Relaxed structures: Au2InSn

Films of Au2InSn with (100) faces were cut to different thicknesses. Each has the bulk's composition, and bare surfaces. Indices refer to the conventional cell of the ordered crystal (Pmmn). On the hexagonal axes of the simpler crystal in which In and Sn aren't told apart, (100) is of the type {11-20}. The in-plane lattice was held at the bulk's, and all atoms relaxed.

Au2InSn (Pmmn), relaxed in r2SCAN:
{"group": "Pmmn", "origin": 2, "cell": {"a": 4.296, "b": 5.646, "c": 7.416}, "sites": [["Au", "4e", 0.25, 0.0017, 0.2506], ["In", "2b", 0.25, 0.75, 0.9191], ["Sn", "2a", 0.25, 0.25, 0.5866]]}

Au2InSn (Pmmn), relaxed in PBEsol:
{"group": "Pmmn", "origin": 2, "cell": {"a": 4.273, "b": 5.589, "c": 7.387}, "sites": [["Au", "4e", 0.25, 0.0014, 0.2505], ["In", "2b", 0.25, 0.75, 0.9188], ["Sn", "2a", 0.25, 0.25, 0.5859]]}

The (100) surface of Au2InSn (Pmmn), 4.2 Å film, relaxed in r2SCAN:
8
Lattice="5.6456 0 0 0 7.4164 0 0 0 15.1242" pbc="T T F"
In 1.411 0.001 5.555
Sn 4.234 3.709 6.514
Au 0 1.496 7.562
Au 2.823 1.496 7.562
Au 0 5.92 7.562
Au 2.823 5.92 7.562
Sn 1.411 3.708 8.61
In 4.234 7.415 9.569

The (100) surface of Au2InSn (Pmmn), 4.2 Å film, relaxed in PBEsol:
8
Lattice="5.5891 0 0 0 7.387 0 0 0 15.1242" pbc="T T F"
In 1.397 0.002 5.54
Sn 4.192 3.693 6.568
Au 0 1.462 7.563
Au 2.795 1.462 7.563
Au 0 5.925 7.561
Au 2.795 5.925 7.561
Sn 1.397 3.694 8.556
In 4.192 7.386 9.584

The (100) surface of Au2InSn (Pmmn), 6.4 Å film, relaxed in r2SCAN:
12
Lattice="5.6456 0 0 0 7.4164 0 0 0 17.2483" pbc="T T F"
Sn 4.234 3.085 6.429
In 1.411 0.516 6.596
Au 2.841 5.536 6.616
Au 5.628 5.536 6.616
Au 2.833 1.942 8.624
Au 5.635 1.942 8.624
Sn 1.411 4.28 8.624
In 4.234 6.947 8.624
Au 2.841 5.536 10.632
Au 5.628 5.536 10.632
In 1.411 0.516 10.653
Sn 4.234 3.085 10.819

The (100) surface of Au2InSn (Pmmn), 6.4 Å film, relaxed in PBEsol:
12
Lattice="5.5891 0 0 0 7.387 0 0 0 17.2483" pbc="T T F"
Sn 4.192 3.073 6.436
In 1.397 0.518 6.601
Au 2.81 5.514 6.608
Au 5.574 5.514 6.608
Au 2.805 1.932 8.624
Au 5.579 1.932 8.624
Sn 1.397 4.275 8.624
In 4.192 6.904 8.624
In 1.397 0.518 10.647
Au 2.81 5.514 10.64
Au 5.574 5.514 10.64
Sn 4.192 3.073 10.812

The (100) surface of Au2InSn (Pmmn), 8.5 Å film, relaxed in r2SCAN:
16
Lattice="5.6456 0 0 0 7.4164 0 0 0 19.3724" pbc="T T F"
Sn 4.234 3.2 6.331
In 1.411 0.663 6.458
Au 2.848 5.658 6.621
Au 5.621 5.658 6.621
Au 2.845 1.954 8.523
Au 5.623 1.954 8.523
Sn 1.411 4.342 8.57
In 4.234 6.885 8.799
In 1.411 0.532 10.573
Sn 4.234 3.074 10.802
Au 0.022 5.463 10.85
Au 2.8 5.463 10.85
Au 0.025 1.759 12.752
Au 2.798 1.759 12.752
In 4.234 6.754 12.914
Sn 1.411 4.217 13.041

The (100) surface of Au2InSn (Pmmn), 8.5 Å film, relaxed in PBEsol:
16
Lattice="5.5891 0 0 0 7.387 0 0 0 19.3724" pbc="T T F"
Sn 4.192 3.17 6.36
In 1.397 0.633 6.493
Au 2.815 5.613 6.61
Au 5.569 5.613 6.61
Au 2.811 1.935 8.54
Au 5.572 1.935 8.54
Sn 1.397 4.329 8.587
In 4.192 6.844 8.77
In 1.397 0.544 10.603
Sn 4.192 3.058 10.785
Au 0.017 5.452 10.832
Au 2.778 5.452 10.832
Au 0.021 1.775 12.763
Au 2.774 1.775 12.763
In 4.192 6.755 12.879
Sn 1.397 4.217 13.012
